Relaxed structures: SnPt2SSe5

In SnPt2SSe5, one S atom in 4 was replaced by P or Te. All runs used one cell of 36 atoms, in which the atoms and the lattice relaxed.

SnPt2SSe5 (P3m1), relaxed in r2SCAN+D3(BJ)-ATM:
{"group": "P3m1", "cell": {"a": 3.725, "c": 16.999}, "sites": [["Pt", "1b", "1/3", "2/3", 0.6722], ["Pt", "1b", "1/3", "2/3", 0.9873], ["S", "1c", "2/3", "1/3", 0.6036], ["Se", "1a", 0, 0, 0.0642], ["Se", "1a", 0, 0, 0.4327], ["Se", "1a", 0, 0, 0.7471], ["Se", "1c", "2/3", "1/3", 0.2435], ["Se", "1c", "2/3", "1/3", 0.911], ["Sn", "1b", "1/3", "2/3", 0.3384]]}

SnPt2SSe5 (P3m1), relaxed in HSE06+D3(BJ):
{"group": "P3m1", "cell": {"a": 3.696, "c": 15.666}, "sites": [["Pt", "1b", "1/3", "2/3", 0.0154], ["Pt", "1b", "1/3", "2/3", 0.3248], ["S", "1c", "2/3", "1/3", 0.3979], ["Se", "1a", 0, 0, 0.245], ["Se", "1a", 0, 0, 0.5609], ["Se", "1a", 0, 0, 0.9332], ["Se", "1c", "2/3", "1/3", 0.0965], ["Se", "1c", "2/3", "1/3", 0.7643], ["Sn", "1b", "1/3", "2/3", 0.6621]]}

P substituting for S in SnPt2SSe5 (P3m1), 1 in 4, relaxed in r2SCAN+D3(BJ):
{"group": "P3m1", "cell": {"a": 7.478, "c": 16.308}, "sites": [["P", "1a", 0, 0, 0.397], ["Pt", "1b", "1/3", "2/3", 0.0155], ["Pt", "1b", "1/3", "2/3", 0.3297], ["Pt", "3d", 0.3329, 0.1665, 0.3299], ["Pt", "3d", 0.3333, 0.1667, 0.0161], ["S", "3d", 0.501, 0.002, 0.3992], ["Se", "1a", 0, 0, 0.0946], ["Se", "1a", 0, 0, 0.7565], ["Se", "1c", "2/3", "1/3", 0.2431], ["Se", "1c", "2/3", "1/3", 0.5605], ["Se", "1c", "2/3", "1/3", 0.9364], ["Se", "3d", 0, 0.5, 0.0946], ["Se", "3d", 0.0003, 0.5001, 0.7562], ["Se", "3d", 0.1654, 0.3308, 0.2537], ["Se", "3d", 0.1655, 0.3311, 0.5593], ["Se", "3d", 0.1663, 0.3327, 0.9363], ["Sn", "1b", "1/3", "2/3", 0.6569], ["Sn", "3d", 0.3332, 0.1666, 0.6579]]}

P substituting for S in SnPt2SSe5 (P3m1), 1 in 4, relaxed in rVV10:
{"group": "P3m1", "cell": {"a": 7.667, "c": 16.104}, "sites": [["P", "1a", 0, 0, 0.4001], ["Pt", "1b", "1/3", "2/3", 0.0128], ["Pt", "1b", "1/3", "2/3", 0.3308], ["Pt", "3d", 0.3325, 0.1662, 0.3312], ["Pt", "3d", 0.3333, 0.1667, 0.0131], ["S", "3d", 0.5011, 0.0021, 0.4022], ["Se", "1a", 0, 0, 0.094], ["Se", "1a", 0, 0, 0.7624], ["Se", "1c", "2/3", "1/3", 0.2424], ["Se", "1c", "2/3", "1/3", 0.5587], ["Se", "1c", "2/3", "1/3", 0.9311], ["Se", "3d", 0.0005, 0.5003, 0.7619], ["Se", "3d", 0.1651, 0.3303, 0.5572], ["Se", "3d", 0.1654, 0.3308, 0.2525], ["Se", "3d", 0.1666, 0.3331, 0.9312], ["Se", "3d", 0.5002, 0.0004, 0.0941], ["Sn", "1b", "1/3", "2/3", 0.6583], ["Sn", "3d", 0.3331, 0.1666, 0.6598]]}

P substituting for S in SnPt2SSe5 (P3m1), 1 in 4, relaxed in r2SCAN+D3(BJ)-ATM:
{"group": "P3m1", "cell": {"a": 7.482, "c": 16.474}, "sites": [["P", "1a", 0, 0, 0.3965], ["Pt", "1b", "1/3", "2/3", 0.0159], ["Pt", "1b", "1/3", "2/3", 0.3296], ["Pt", "3d", 0.333, 0.1665, 0.3296], ["Pt", "3d", "1/3", "1/6", 0.0164], ["S", "3d", 0.5011, 0.0022, 0.3984], ["Se", "1a", 0, 0, 0.0941], ["Se", "1a", 0, 0, 0.7554], ["Se", "1c", "2/3", "1/3", 0.2433], ["Se", "1c", "2/3", "1/3", 0.5612], ["Se", "1c", "2/3", "1/3", 0.9374], ["Se", "3d", 0.0004, 0.5002, 0.7552], ["Se", "3d", 0.1653, 0.3307, 0.2543], ["Se", "3d", 0.1656, 0.3313, 0.5602], ["Se", "3d", 0.1664, 0.3327, 0.9373], ["Se", "3d", 0.5001, 0.0001, 0.0942], ["Sn", "1b", "1/3", "2/3", 0.6568], ["Sn", "3d", 0.3332, 0.1666, 0.6578]]}

Te substituting for S in SnPt2SSe5 (P3m1), 1 in 4, relaxed in r2SCAN+D3(BJ):
{"group": "P3m1", "cell": {"a": 7.488, "c": 16.78}, "sites": [["Pt", "1b", "1/3", "2/3", 0.0138], ["Pt", "1b", "1/3", "2/3", 0.3223], ["Pt", "3d", 0.3333, 0.1666, 0.0146], ["Pt", "3d", 0.3406, 0.1703, 0.321], ["S", "3d", 0.5018, 0.0037, 0.39], ["Se", "1a", 0, 0, 0.0909], ["Se", "1a", 0, 0, 0.7597], ["Se", "1c", "2/3", "1/3", 0.2372], ["Se", "1c", "2/3", "1/3", 0.5688], ["Se", "1c", "2/3", "1/3", 0.9376], ["Se", "3d", 0.001, 0.5005, 0.0905], ["Se", "3d", 0.1661, 0.3323, 0.2478], ["Se", "3d", 0.1662, 0.3325, 0.937], ["Se", "3d", 0.1696, 0.3393, 0.5705], ["Se", "3d", 0.5017, 0.0034, 0.7615], ["Sn", "1b", "1/3", "2/3", 0.6693], ["Sn", "3d", 0.3338, 0.1669, 0.6643], ["Te", "1a", 0, 0, 0.4089]]}

Te substituting for S in SnPt2SSe5 (P3m1), 1 in 4, relaxed in rVV10:
{"group": "P3m1", "cell": {"a": 7.686, "c": 16.416}, "sites": [["Pt", "1b", "1/3", "2/3", 0.0112], ["Pt", "1b", "1/3", "2/3", 0.3248], ["Pt", "3d", 0.3332, 0.1666, 0.0119], ["Pt", "3d", 0.341, 0.1705, 0.3234], ["S", "3d", 0.5021, 0.0043, 0.3945], ["Se", "1a", 0, 0, 0.0912], ["Se", "1a", 0, 0, 0.7638], ["Se", "1c", "2/3", "1/3", 0.2361], ["Se", "1c", "2/3", "1/3", 0.5636], ["Se", "1c", "2/3", "1/3", 0.9322], ["Se", "3d", 0.0006, 0.5003, 0.0908], ["Se", "3d", 0.1659, 0.3319, 0.2476], ["Se", "3d", 0.1664, 0.3328, 0.9315], ["Se", "3d", 0.1718, 0.3437, 0.5663], ["Se", "3d", 0.503, 0.0061, 0.7669], ["Sn", "1b", "1/3", "2/3", 0.6732], ["Sn", "3d", 0.3336, 0.1668, 0.6634], ["Te", "1a", 0, 0, 0.4149]]}

Te substituting for S in SnPt2SSe5 (P3m1), 1 in 4, relaxed in r2SCAN+D3(BJ)-ATM:
{"group": "P3m1", "cell": {"a": 7.484, "c": 17.164}, "sites": [["Pt", "1b", "1/3", "2/3", 0.0118], ["Pt", "1b", "1/3", "2/3", 0.3239], ["Pt", "3d", 0.3333, 0.1666, 0.0126], ["Pt", "3d", 0.3406, 0.1703, 0.3225], ["S", "3d", 0.5018, 0.0036, 0.3902], ["Se", "1a", 0, 0, 0.0876], ["Se", "1a", 0, 0, 0.7582], ["Se", "1c", "2/3", "1/3", 0.2401], ["Se", "1c", "2/3", "1/3", 0.5714], ["Se", "1c", "2/3", "1/3", 0.9372], ["Se", "3d", 0.001, 0.5005, 0.0873], ["Se", "3d", 0.1661, 0.3323, 0.2507], ["Se", "3d", 0.1662, 0.3325, 0.9367], ["Se", "3d", 0.169, 0.3381, 0.5728], ["Se", "3d", 0.5016, 0.0033, 0.7598], ["Sn", "1b", "1/3", "2/3", 0.669], ["Sn", "3d", 0.3338, 0.1669, 0.6649], ["Te", "1a", 0, 0, 0.4086]]}

Te substituting for S in SnPt2SSe5 (P3m1), 1 in 4, relaxed in HSE06+D3(BJ):
{"group": "P3m1", "cell": {"a": 7.433, "c": 15.725}, "sites": [["Pt", "1b", "1/3", "2/3", 0.0138], ["Pt", "1b", "1/3", "2/3", 0.3224], ["Pt", "3d", 0.3332, 0.1666, 0.015], ["Pt", "3d", 0.3414, 0.1707, 0.3203], ["S", "3d", 0.5019, 0.0037, 0.393], ["Se", "1a", 0, 0, 0.0954], ["Se", "1a", 0, 0, 0.764], ["Se", "1c", "2/3", "1/3", 0.2322], ["Se", "1c", "2/3", "1/3", 0.563], ["Se", "1c", "2/3", "1/3", 0.9349], ["Se", "3d", 0.0012, 0.5006, 0.0948], ["Se", "3d", 0.1663, 0.3326, 0.9332], ["Se", "3d", 0.1663, 0.3326, 0.2437], ["Se", "3d", 0.1709, 0.3418, 0.5652], ["Se", "3d", 0.5047, 0.0093, 0.7676], ["Sn", "1b", "1/3", "2/3", 0.6732], ["Sn", "3d", 0.3338, 0.1669, 0.6632], ["Te", "1a", 0, 0, 0.4127]]}
